Relaxed structures: Ba5Ta4O15

In Ba5Ta4O15, one Ba atom in 5 (site 1 of 3) was replaced by Sc or Hf. All runs used one cell of 24 atoms, in which the atoms and the lattice relaxed.

Sc substituting for Ba (site 1 of 3) in Ba5Ta4O15 (P-3m1), 1 in 5, relaxed in r2SCAN (doubtful: the result may have an error that comes from the set-up or the analysis):
24
Lattice="5.8088 0.0646 0.012 -2.8484 4.9356 0.0001 0.0246 0.0144 11.7108" pbc="T T T"
O 4.093 3.007 0.044
Sc 0.562 0.325 0.196
O 1.318 2.412 0.156
Ta 3.013 1.737 1.134
O 4.68 0.771 1.659
O 1.507 0.633 2.119
Ba 0.109 3.327 2.445
O 2.952 3.084 2.486
Ta -2.79 4.931 3.597
O 0.048 1.674 4.39
O 1.446 4.397 4.412
O -1.466 4.154 4.588
Ba 2.923 1.718 5.099
Ba 0.03 3.334 6.676
O 2.869 3.445 7.116
O 1.343 0.938 7.302
O 4.406 0.987 7.323
Ta 2.939 4.97 8.138
Ba 2.912 1.684 9.273
O -1.312 3.907 9.253
O 1.439 3.951 9.444
O -0.022 1.317 9.987
Ta -0.004 3.294 10.533
O 2.732 0.127 11.521

Sc substituting for Ba (site 1 of 3) in Ba5Ta4O15 (P-3m1), 1 in 5, relaxed in PBEsol (doubtful: the result may have an error that comes from the set-up or the analysis):
24
Lattice="5.7781 0.0662 0.0115 -2.8318 4.9045 0.003 0.0236 0.0208 11.6161" pbc="T T T"
O 4.071 3.006 0.051
Sc 0.56 0.315 0.196
O 1.316 2.402 0.16
Ta 2.997 1.724 1.129
O 4.677 0.764 1.645
O 1.508 0.623 2.107
Ba 0.109 3.304 2.435
O 2.933 3.065 2.487
Ta -2.78 4.9 3.575
O 0.058 1.677 4.367
O 1.415 4.383 4.388
O -1.455 4.117 4.567
Ba 2.901 1.706 5.063
Ba 0.027 3.309 6.621
O 2.833 3.425 7.038
O 1.347 0.946 7.232
O 4.381 1.02 7.254
Ta 2.922 4.945 8.069
Ba 2.893 1.68 9.186
O -1.308 3.879 9.16
O 1.441 3.937 9.359
O -0.02 1.3 9.915
Ta -0.002 3.275 10.449
O 2.724 0.138 11.425

Sc substituting for Ba (site 1 of 3) in Ba5Ta4O15 (P-3m1), 1 in 5, relaxed in HSE06 (doubtful: the result may have an error that comes from the set-up or the analysis):
24
Lattice="5.8144 0.0688 0.0109 -2.8476 4.9279 0.0047 0.0223 0.024 11.7062" pbc="T T T"
O -1.696 2.946 0.049
Sc 0.57 0.353 0.205
O 1.327 2.415 0.155
Ta 3.024 1.744 1.126
O 4.703 0.781 1.632
O 1.509 0.619 2.105
Ba 0.12 3.329 2.449
O 2.944 3.074 2.482
Ta -2.779 4.927 3.587
O 0.094 1.669 4.378
O 1.447 4.43 4.386
O -1.477 4.124 4.58
Ba 2.926 1.721 5.109
Ba 0.023 3.322 6.674
O 2.848 3.451 7.124
O 1.334 0.931 7.317
O 4.416 1.007 7.338
Ta 2.936 4.964 8.152
Ba 2.904 1.689 9.262
O -1.322 3.896 9.258
O 1.433 3.957 9.454
O -0.027 1.327 9.998
Ta -0.01 3.294 10.541
O 2.717 0.148 11.51

Hf substituting for Ba (site 1 of 3) in Ba5Ta4O15 (P-3m1), 1 in 5, relaxed in r2SCAN (doubtful: the result may have an error that comes from the set-up or the analysis):
24
Lattice="5.7632 -0.0156 0.0748 -2.8949 4.9769 -0.072 0.1474 -0.0803 12.0156" pbc="T T T"
O 1.025 2.252 0.144
Hf 0.67 0.163 0.698
Ta 2.901 1.716 1.096
O 4.599 0.857 1.71
O 3 3.464 2.263
O 1.618 0.753 2.466
Ba 0.116 3.279 2.558
Ta -2.76 4.863 3.774
O -0.074 1.595 4.541
O 1.484 4.102 4.597
O -1.428 4.11 4.751
Ba 2.964 1.555 5.365
Ba 0.053 3.228 6.907
O 1.366 0.851 7.409
O 2.943 3.259 7.399
O 4.343 0.647 7.522
Ta 2.92 4.871 8.328
O -1.215 4.04 9.437
Ba 2.92 1.573 9.524
O -0.02 1.498 9.818
O 1.539 3.916 9.769
Ta 0.013 3.229 10.693
O 2.858 -0.054 11.934
O 4.02 2.92 11.882

Hf substituting for Ba (site 1 of 3) in Ba5Ta4O15 (P-3m1), 1 in 5, relaxed in PBEsol (doubtful: the result may have an error that comes from the set-up or the analysis):
24
Lattice="5.7466 -0.0019 0.0825 -2.8749 4.9376 -0.0723 0.1642 -0.0713 11.9141" pbc="T T T"
O 1.011 2.221 0.161
Hf 0.623 0.126 0.698
Ta 2.881 1.72 1.085
O 4.58 0.851 1.67
O 3.037 3.441 2.266
O 1.613 0.759 2.438
Ba 0.138 3.27 2.552
Ta -2.718 4.837 3.751
O -0.095 1.611 4.504
O 1.514 4.06 4.576
O -1.368 4.113 4.734
Ba 2.986 1.564 5.335
Ba 0.081 3.22 6.855
O 1.374 0.881 7.331
O 2.977 3.237 7.335
O 4.328 0.649 7.454
Ta 2.941 4.857 8.263
O -1.179 4.03 9.342
Ba 2.927 1.574 9.435
O -0.004 1.483 9.732
O 1.57 3.898 9.696
Ta 0.033 3.217 10.612
O 4.002 2.908 11.765
O 2.847 -0.046 11.86

Hf substituting for Ba (site 1 of 3) in Ba5Ta4O15 (P-3m1), 1 in 5, relaxed in HSE06 (doubtful: the result may have an error that comes from the set-up or the analysis):
24
Lattice="5.7465 -0.0138 0.0747 -2.8849 4.9771 -0.0755 0.1463 -0.0884 12.0465" pbc="T T T"
O 1.021 2.255 0.132
Hf 0.715 0.181 0.714
Ta 2.9 1.715 1.105
O 4.588 0.864 1.746
O 2.989 3.48 2.251
O 1.625 0.757 2.486
Ba 0.11 3.258 2.578
Ta -2.761 4.854 3.768
O -0.092 1.578 4.548
O 1.478 4.088 4.597
O -1.432 4.106 4.746
Ba 2.953 1.539 5.393
Ba 0.046 3.217 6.911
O 1.345 0.855 7.438
O 2.955 3.255 7.423
O 4.313 0.614 7.55
Ta 2.904 4.862 8.347
Ba 2.905 1.569 9.545
O -1.209 4.041 9.462
O -0.031 1.512 9.827
O 1.538 3.903 9.787
Ta 0.007 3.226 10.711
O 2.861 -0.046 11.933
O 4.036 2.928 11.919
